Relaxed structures: Al4TeSeS2

In a sheet of Al4TeSeS2, a fraction x of the S atoms was replaced by O. Every composition used one cell of 8 atoms with 2 of these sites, and the atoms and the in-plane lattice relaxed.

A sheet of Al4TeSeSO, relaxed in r2SCAN (VASP):
8
Lattice="6.1202 0 0 0 3.5954 0 0 0 18.0052" pbc="T T F"
Se 2.998 1.798 6.501
S 6.039 0 6.561
Al 1.911 0 7.674
Al 5.116 1.798 7.654
Al 1.629 0 10.235
Al 5.234 1.798 10.252
O 5.966 0 10.666
Te 2.921 1.798 11.663

A sheet of Al4TeSeSO, relaxed in PBEsol (VASP):
8
Lattice="6.0716 0 0 0 3.5765 0 0 0 18.0052" pbc="T T F"
S 5.997 0 6.532
Se 2.986 1.788 6.473
Al 1.906 0 7.674
Al 5.092 1.788 7.662
Al 1.612 0 10.23
Al 5.185 1.788 10.263
O 5.898 0 10.686
Te 2.886 1.788 11.687

A sheet of Al4TeSeO2, relaxed in r2SCAN (VASP):
8
Lattice="5.6425 0 0 0 3.4536 0 0 0 17.8382" pbc="T T F"
Se 2.721 1.727 6.186
O 5.527 0 7.03
Al 1.654 0 7.488
Al 4.795 1.727 7.485
Al 1.625 0 10.086
Al 4.803 1.727 10.091
O 5.5 0 10.508
Te 2.707 1.727 11.691

A sheet of Al4TeSeO2, relaxed in PBEsol (VASP):
8
Lattice="5.5804 0 0 0 3.4115 0 0 0 17.8382" pbc="T T F"
Se 2.691 1.706 6.126
O 5.459 0 7.024
Al 1.655 0 7.475
Al 4.721 1.706 7.49
Al 1.628 0 10.068
Al 4.733 1.706 10.094
O 5.443 0 10.533
Te 2.68 1.706 11.756
